Relaxed structures: Mo2VReTe8

One point defect at a time was put into Mo2VReTe8: Re-on-Mo antisite; Mo interstitial. The perfect cell has 24 atoms. Its lattice was held, and the atoms relaxed.

A neutral Re-on-Mo antisite in Mo2VReTe8 (Imm2), 24-atom cell, spin-polarized, relaxed in r2SCAN+rVV10 (doubtful):
24
Lattice="-7.0587 0 0 3.5294 0 6.1266 -1.7647 14.1145 3.0633" pbc="T T T"
Te -5.297 1.777 1.032
Te -1.762 1.776 1.03
V -3.529 -0.001 2.016
Te -7.073 5.287 2.036
Te -3.517 5.273 2.036
Te -7.072 8.829 2.031
Te -3.517 8.846 2.034
Te -3.532 1.77 4.042
Te 0.001 1.663 4.107
Mo -3.5 7.061 4.086
Mo -0.024 7.061 4.097
Te -7.06 12.335 4.091
Te -3.529 12.333 4.092
V -1.765 14.111 5.048
Re -1.867 0.002 5.149
Re 1.866 -0.001 5.15
Te -1.764 5.232 5.104
Te -5.294 5.288 5.12
Te -5.293 8.827 5.124
Te -1.765 8.884 5.11
Mo -1.752 7.055 7.121
Te -5.293 12.345 7.106
Re 1.753 7.056 7.153
Te -1.766 12.45 7.173

A neutral Re-on-Mo antisite in Mo2VReTe8 (Imm2), 24-atom cell, spin-polarized, relaxed in rVV10:
24
Lattice="-7.1766 0 0 3.5883 0 6.2262 -1.7942 14.1419 3.1131" pbc="T T T"
Te -5.385 1.787 1.054
Te -1.792 1.786 1.051
V -3.588 -0.001 2.05
Te -7.186 5.279 2.077
Te -3.58 5.272 2.076
Te -7.187 8.864 2.072
Te -3.58 8.873 2.072
Te 0.002 1.745 4.134
Te -3.591 1.768 4.119
Mo -3.534 7.073 4.185
Mo -0.053 7.073 4.193
Te -7.176 12.354 4.161
Te -3.589 12.352 4.162
Re -1.817 0.003 5.219
Re 1.816 -0.001 5.219
Te -1.794 5.191 5.189
Te -5.381 5.27 5.199
Te -5.381 8.873 5.202
Te -1.794 8.952 5.193
V -1.795 14.138 5.159
Mo -1.788 7.07 7.2
Te -5.382 12.375 7.234
Re 1.786 7.069 7.261
Te -1.795 12.396 7.252

A neutral Mo interstitial in Mo2VReTe8 (Imm2), 24-atom cell, spin-polarized, relaxed in r2SCAN+rVV10 (doubtful):
25
Lattice="-7.0587 0 0 3.5294 0 6.1266 -1.7647 14.1145 3.0633" pbc="T T T"
Te -5.231 1.751 1.066
Te -1.689 1.75 1.066
Te -6.989 5.186 2.084
Te -3.455 5.198 2.074
Te -6.977 8.782 2.079
Te -3.467 8.775 2.082
Mo -5.225 14.043 3.223
Te 0.069 1.547 4.054
Te -3.46 2.02 4.109
Mo -3.454 6.982 4.124
Mo 0.068 6.991 4.118
Te -6.995 12.221 4.13
Te -3.454 12.222 4.13
V -1.695 14.043 4.93
Te -5.231 5.197 5.145
Te -1.683 5.19 5.142
Te -5.22 8.774 5.138
Te -1.695 8.786 5.147
V -5.225 14.043 5.635
Te -1.695 12.425 7.118
Mo -1.697 6.981 7.181
Mo 1.84 6.99 7.187
Te -5.225 11.952 7.173
Re -3.884 14.043 8.12
Re 0.493 14.043 8.12

A neutral Mo interstitial in Mo2VReTe8 (Imm2), 24-atom cell, spin-polarized, relaxed in rVV10:
25
Lattice="-7.1766 0 0 3.5883 0 6.2262 -1.7942 14.1419 3.1131" pbc="T T T"
Te -5.326 1.758 1.089
Te -1.71 1.757 1.088
Te -7.105 5.17 2.119
Te -3.512 5.185 2.106
Te -7.092 8.826 2.116
Te -3.526 8.816 2.119
Mo -5.312 14.071 3.258
Te 0.069 1.594 4.131
Te -3.52 2.059 4.157
Mo -3.509 6.993 4.193
Mo 0.068 7.004 4.186
Te -7.12 12.241 4.202
Te -3.504 12.242 4.202
V -1.723 14.071 5.059
Te -5.32 5.183 5.232
Te -1.709 5.174 5.229
Te -5.307 8.814 5.219
Te -1.723 8.83 5.232
V -5.311 14.071 5.717
Te -1.725 12.405 7.244
Mo -1.726 6.995 7.299
Mo 1.873 7.006 7.306
Te -5.314 11.94 7.27
Re -3.957 14.071 8.232
Re 0.506 14.071 8.23
